Relaxed structures: Se

In pure Se, a fraction x of the Se atoms was replaced by S. Every composition used one cell of 8 atoms, and the atoms and the lattice relaxed.

Se (C2/c), relaxed in rev-vdW-DF2 (VASP):
{"group": "C2/c", "cell": {"a": 5.553, "b": 8.21, "c": 5.13, "beta": 107.31}, "sites": [["Se", "8f", 0.2191, 0.1376, 0.3271]]}

Se5S3 (P1), relaxed in rev-vdW-DF2 (VASP):
8
Lattice="5.515 -0.0242 0.1336 -0.8505 -3.9139 -4.9229 -0.8851 3.9495 -4.9458" pbc="T T T"
Se -1.113 -1.119 -8.256
Se 1.334 1.065 -6.519
Se 0.613 -2.799 -5.683
S 3.321 1.125 -5.657
S 0.425 -1.086 -4.053
Se 3.083 2.786 -3.986
Se 2.45 -1.064 -3.285
S 5.004 1.138 -1.501

Se5S3 (P1), relaxed in r2SCAN+D3(BJ) (VASP):
8
Lattice="5.5879 -0.0083 0.0174 -0.768 -3.9242 -4.9757 -0.7799 3.9557 -4.9989" pbc="T T T"
Se -0.991 -1.157 -8.304
Se 1.508 1.123 -6.64
Se 0.719 -2.774 -5.768
S 3.472 1.151 -5.803
S 0.54 -1.105 -4.155
Se 3.261 2.773 -4.156
Se 2.524 -1.087 -3.369
S 5.126 1.169 -1.634

Se3S5 (P1), relaxed in PBEsol+D3(BJ) (GPAW):
8
Lattice="5.1937 -0.0087 0.1742 -0.851 -3.6944 -4.7261 -0.8644 3.6917 -4.7225" pbc="T T T"
Se -1.155 -1.079 -7.88
Se 1.162 1.018 -6.185
Se 0.569 -2.713 -5.467
S 3.177 1.077 -5.44
S 0.416 -0.974 -3.903
S 2.936 2.562 -3.875
S 2.228 -0.976 -3.074
S 4.579 1.039 -1.273

Se3S5 (P1), relaxed in r2SCAN+D3(BJ) (VASP):
8
Lattice="5.5094 -0.003 -0.0428 -0.7046 -3.881 -4.9105 -0.7103 3.8834 -4.9115" pbc="T T T"
Se -0.943 -1.168 -8.194
Se 1.559 1.145 -6.566
Se 0.779 -2.784 -5.71
S 3.518 1.178 -5.735
S 3.33 2.685 -4.202
S 0.655 -1.091 -4.103
S 2.466 -1.107 -3.32
S 5.015 1.14 -1.63

SeS3 (P1), relaxed in rev-vdW-DF2 (VASP):
8
Lattice="5.4231 -0.0263 0.0204 -0.7354 -3.8285 -4.8199 -0.7669 3.8599 -4.8451" pbc="T T T"
S -1.056 -1.086 -8.081
Se 1.407 1.116 -6.362
S 0.732 -2.706 -5.607
S 3.427 1.125 -5.61
S 0.601 -1.116 -4.079
S 3.296 2.715 -4.082
S 2.407 -1.115 -3.238
Se 4.869 1.088 -1.52

SeS3 (P1), relaxed in r2SCAN+D3(BJ) (VASP):
8
Lattice="5.4717 0.0042 -0.0881 -0.6669 -3.8283 -4.8627 -0.6548 3.8637 -4.8974" pbc="T T T"
S -0.918 -1.114 -8.156
Se 1.576 1.162 -6.503
S 0.81 -2.685 -5.655
S 3.552 1.163 -5.716
S 0.694 -1.116 -4.158
S 3.436 2.732 -4.219
S 2.478 -1.13 -3.32
Se 4.973 1.146 -1.667

S (C2/c), relaxed in rev-vdW-DF2 (VASP):
{"group": "C2/c", "cell": {"a": 5.356, "b": 7.603, "c": 5.149, "beta": 112.98}, "sites": [["S", "8f", 0.2015, 0.1479, 0.3329]]}

S (C2/c), relaxed in PBEsol+D3(BJ) (GPAW):
{"group": "C2/c", "cell": {"a": 5.152, "b": 7.253, "c": 4.911, "beta": 110.9}, "sites": [["S", "8f", 0.2063, 0.1444, 0.3304]]}

S (C2/c), relaxed in r2SCAN+D3(BJ) (VASP):
{"group": "C2/c", "cell": {"a": 5.392, "b": 7.626, "c": 5.247, "beta": 114.55}, "sites": [["S", "8f", 0.2006, 0.1503, 0.3366]]}
